Computed properties of V2CuRuNi2Ga2 (C222)

V2CuRuNi2Ga2 was derived from VRuNiGa (I-4m2) by replacing 50% of the Ru by Cu in an ordered pattern.

Method
We optimised the atoms and lattice with plane-wave PBEsol in our DFT code, keeping the symmetry. For comparison we relaxed it with the hybrid HSE06 (our DFT code), the machine-learned potential SevenNet-0 and r2SCAN (our DFT code).

Computing times, on virtual CPUs of a shared AMD EPYC server
Method | k-points | One run
PBEsol (our DFT code) | 9×9×7 | 72 s on 1 CPU
r2SCAN (our DFT code) | 9×9×7 | 65 s on 1 CPU
HISS (our DFT code) | 7×7×6 | 73 s on 6 CPUs
HSE06 (our DFT code) | 7×7×6 | 63 s on 6 CPUs
RPA@PBEsol (VASP) | n/a | not given
SevenNet-0 | n/a | under 1 s on 1 CPU
One run is the wall time to compute the 8-atom cell from scratch, at fixed geometry with those k-points, plus any analysis of its bands, orbitals and charges, which differs between methods. The RPA's time for a cell covers about twenty starts of its program, on the primitive cell and several k-meshes, which count as one run.

The properties listed below are for a state with no moment on Ni. HSE06 tends to make a metal's bands too wide and its moments too large, so a GGA is often nearer to measurement. The density of states is a broadened average over interpolated bands, and can be 20% or more from the value at the Fermi level itself.

Structure
{"space_group": "C222 (No. 21)", "abc_angstrom": [5.359, 6.846, 5.38], "angles": [90, 90, 90], "sites": [["V", "4k", 0.25, 0.25, 0.7353], ["Ni", "2b", 0, 0.5, 0], ["Ni", "2d", 0, 0, 0.5], ["Ga", "4k", 0.25, 0.25, 0.2337], ["Cu", "2a", 0, 0, 0], ["Ru", "2c", 0, 0.5, 0.5]]}

Properties
Property | PBEsol | HSE06 | SevenNet-0 | r2SCAN
Formation energy (eV/atom) | −0.254 | −0.284 | −0.265 | −0.257
Volume per atom (Å³) | 12.34 | 12.48 | 12.83 | 12.49
Bulk modulus (GPa) | 205 | 201 | n/a | 202
Density of states within 0.4 eV of E_F (states/eV per atom) | 0.86 | 0.50 | n/a | 0.78
Shear modulus (GPa) | 67 | 73 | n/a | 69
Debye temperature from elasticity (K) | 399 | 416 | n/a | 408

It has no band gap in PBEsol, and the states at the Fermi level are mainly V d and Ni d. It has none in HISS or HSE06 either.

Stability
At 0 K, PBEsol finds no imaginary vibration at the zone centre, though SevenNet-0 finds it unstable, with imaginary vibration at the zone centre (down to 34i cm⁻¹). The RPA's numerical error is about 5 meV per atom in a crystal with a clear gap and 15 in one without (40 in a magnetic metal), or at times three times that, so it doesn't resolve smaller differences. Its formation energies count from magnetic elements whose own energies can be 0.1 to 0.2 eV per atom off. In RPA@PBEsol (VASP), at the PBEsol geometry and so with some strain energy, this crystal's formation energy from the elements is −0.269 eV/atom.